Relaxed structures: Pb4SnTe5

In Pb4SnTe5, every Pb atom was replaced by Mg, Ge or Cd. Each began in the structure of Pb4SnTe5, and the atoms and the lattice relaxed within its symmetry.

Pb4SnTe5 (Immm), relaxed in r2SCAN0+SOC (our DFT code):
{"group": "Immm", "cell": {"a": 4.573, "b": 6.462, "c": 22.871}, "sites": [["Pb", "4j", 0, 0.5, 0.0999], ["Pb", "4j", 0, 0.5, 0.3012], ["Sn", "2b", 0, 0.5, 0.5], ["Te", "2c", 0, 0, 0.5], ["Te", "4i", 0, 0, 0.0968], ["Te", "4i", 0, 0, 0.299]]}

Pb4SnTe5 (Immm), relaxed in LDA (CP2K):
{"group": "Immm", "cell": {"a": 4.476, "b": 6.332, "c": 22.404}, "sites": [["Pb", "4j", 0, 0.5, 0.1002], ["Pb", "4j", 0, 0.5, 0.3012], ["Sn", "2b", 0, 0.5, 0.5], ["Te", "2c", 0, 0, 0.5], ["Te", "4i", 0, 0, 0.0977], ["Te", "4i", 0, 0, 0.2992]]}

Mg4SnTe5 (Immm), relaxed in PBEsol (our DFT code):
{"group": "Immm", "cell": {"a": 4.225, "b": 6.021, "c": 21.189}, "sites": [["Mg", "4j", 0, 0.5, 0.1005], ["Mg", "4j", 0, 0.5, 0.2956], ["Sn", "2b", 0, 0.5, 0.5], ["Te", "2c", 0, 0, 0.5], ["Te", "4i", 0, 0, 0.1073], ["Te", "4i", 0, 0, 0.3011]]}

Mg4SnTe5 (Immm), relaxed in HSE06 (our DFT code):
{"group": "Immm", "cell": {"a": 4.243, "b": 6.067, "c": 21.296}, "sites": [["Mg", "4j", 0, 0.5, 0.1008], ["Mg", "4j", 0, 0.5, 0.2957], ["Sn", "2b", 0, 0.5, 0.5], ["Te", "2c", 0, 0, 0.5], ["Te", "4i", 0, 0, 0.1079], ["Te", "4i", 0, 0, 0.301]]}

Ge4SnTe5 (Immm), unstable to distortion according to a learned potential, relaxed in PBEsol (our DFT code):
{"group": "Immm", "cell": {"a": 4.225, "b": 5.993, "c": 21.166}, "sites": [["Ge", "4j", 0, 0.5, 0.1013], ["Ge", "4j", 0, 0.5, 0.2975], ["Sn", "2b", 0, 0.5, 0.5], ["Te", "2c", 0, 0, 0.5], ["Te", "4i", 0, 0, 0.1071], ["Te", "4i", 0, 0, 0.3017]]}

Ge4SnTe5 (Immm), unstable to distortion according to a learned potential, relaxed in r2SCAN0+SOC (our DFT code):
{"group": "Immm", "cell": {"a": 4.262, "b": 6.044, "c": 21.386}, "sites": [["Ge", "4j", 0, 0.5, 0.1021], ["Ge", "4j", 0, 0.5, 0.2988], ["Sn", "2b", 0, 0.5, 0.5], ["Te", "2c", 0, 0, 0.5], ["Te", "4i", 0, 0, 0.107], ["Te", "4i", 0, 0, 0.3019]]}

Ge4SnTe5 (Immm), unstable to distortion according to a learned potential, relaxed in HSE06 (our DFT code):
{"group": "Immm", "cell": {"a": 4.264, "b": 6.05, "c": 21.387}, "sites": [["Ge", "4j", 0, 0.5, 0.1018], ["Ge", "4j", 0, 0.5, 0.2983], ["Sn", "2b", 0, 0.5, 0.5], ["Te", "2c", 0, 0, 0.5], ["Te", "4i", 0, 0, 0.107], ["Te", "4i", 0, 0, 0.3018]]}

Cd4SnTe5 (Immm), unstable to distortion according to a learned potential, relaxed in PBEsol (our DFT code):
{"group": "Immm", "cell": {"a": 4.291, "b": 6.034, "c": 21.326}, "sites": [["Cd", "4j", 0, 0.5, 0.1003], ["Cd", "4j", 0, 0.5, 0.2961], ["Sn", "2b", 0, 0.5, 0.5], ["Te", "2c", 0, 0, 0.5], ["Te", "4i", 0, 0, 0.1031], ["Te", "4i", 0, 0, 0.3007]]}

Cd4SnTe5 (Immm), unstable to distortion according to a learned potential, relaxed in HSE06 (our DFT code):
{"group": "Immm", "cell": {"a": 4.328, "b": 6.124, "c": 21.596}, "sites": [["Cd", "4j", 0, 0.5, 0.1005], ["Cd", "4j", 0, 0.5, 0.2966], ["Sn", "2b", 0, 0.5, 0.5], ["Te", "2c", 0, 0, 0.5], ["Te", "4i", 0, 0, 0.103], ["Te", "4i", 0, 0, 0.3002]]}

Cd4SnTe5 (Immm), unstable to distortion according to a learned potential, relaxed in LDA (CP2K):
{"group": "Immm", "cell": {"a": 4.27, "b": 6.004, "c": 21.219}, "sites": [["Cd", "4j", 0, 0.5, 0.1001], ["Cd", "4j", 0, 0.5, 0.2962], ["Sn", "2b", 0, 0.5, 0.5], ["Te", "2c", 0, 0, 0.5], ["Te", "4i", 0, 0, 0.1027], ["Te", "4i", 0, 0, 0.3008]]}

Cd4SnTe5 (Immm), held on the lattice of Pb4SnTe5, relaxed in r2SCAN (our DFT code):
{"group": "Immm", "cell": {"a": 4.598, "b": 6.503, "c": 23.0}, "sites": [["Cd", "4j", 0, 0.5, 0.0985], ["Cd", "4j", 0, 0.5, 0.2928], ["Sn", "2b", 0, 0.5, 0.5], ["Te", "2c", 0, 0, 0.5], ["Te", "4i", 0, 0, 0.102], ["Te", "4i", 0, 0, 0.2985]]}

Cd4SnTe5 (Immm), held on the lattice of Pb4SnTe5, relaxed in PBEsol (our DFT code):
{"group": "Immm", "cell": {"a": 4.534, "b": 6.412, "c": 22.685}, "sites": [["Cd", "4j", 0, 0.5, 0.0993], ["Cd", "4j", 0, 0.5, 0.2941], ["Sn", "2b", 0, 0.5, 0.5], ["Te", "2c", 0, 0, 0.5], ["Te", "4i", 0, 0, 0.1022], ["Te", "4i", 0, 0, 0.299]]}

Cd4SnTe5 (Immm), held on the lattice of Pb4SnTe5, relaxed in HSE06 (our DFT code):
{"group": "Immm", "cell": {"a": 4.586, "b": 6.486, "c": 22.941}, "sites": [["Cd", "4j", 0, 0.5, 0.0986], ["Cd", "4j", 0, 0.5, 0.2932], ["Sn", "2b", 0, 0.5, 0.5], ["Te", "2c", 0, 0, 0.5], ["Te", "4i", 0, 0, 0.1021], ["Te", "4i", 0, 0, 0.2984]]}
